Relaxed structures: PbTiO3

The amount of Al in PbTiO3 was varied, by putting it in place of one Pb atom in cells of 50 and 20 atoms. In each cell the atoms and the lattice relaxed.

Al substituting for Pb in PbTiO3 (P4mm), 10% Al, spin-polarized, relaxed in PBE (Quantum ESPRESSO):
{"group": "I4", "cell": {"a": 12.162, "c": 9.561}, "sites": [["Al", "2a", 0, 0, 0.2178], ["O", "4b", 0, 0.5, 0.4781], ["O", "8c", 0.0465, 0.1398, 0.241], ["O", "8c", 0.0477, 0.6519, 0.2408], ["O", "8c", 0.048, 0.6491, 0.738], ["O", "8c", 0.0522, 0.1504, 0.7409], ["O", "8c", 0.1012, 0.7937, 0.9791], ["O", "8c", 0.1028, 0.792, 0.4797], ["O", "8c", 0.2459, 0.2506, 0.2416], ["Pb", "2a", 0, 0, 0.59], ["Pb", "8c", 0.0977, 0.2998, 0.5731], ["Pb", "8c", 0.0989, 0.2955, 0.0705], ["Ti", "4b", 0, 0.5, 0.2949], ["Ti", "8c", 0.0978, 0.7979, 0.7976], ["Ti", "8c", 0.1045, 0.792, 0.297]]}

Al substituting for Pb in PbTiO3 (P4mm), 25% Al, relaxed in PBE (Quantum ESPRESSO):
{"group": "I4mm", "cell": {"a": 7.684, "c": 9.569}, "sites": [["Al", "2a", 0, 0, 0.1998], ["O", "8c", 0.2389, 0.2389, 0.4769], ["O", "8d", 0, 0.2329, 0.2276], ["O", "8d", 0, 0.2584, 0.744], ["Pb", "2a", 0, 0, 0.5747], ["Pb", "4b", 0, 0.5, 0.0656], ["Ti", "8c", 0.2453, 0.2453, 0.7952]]}
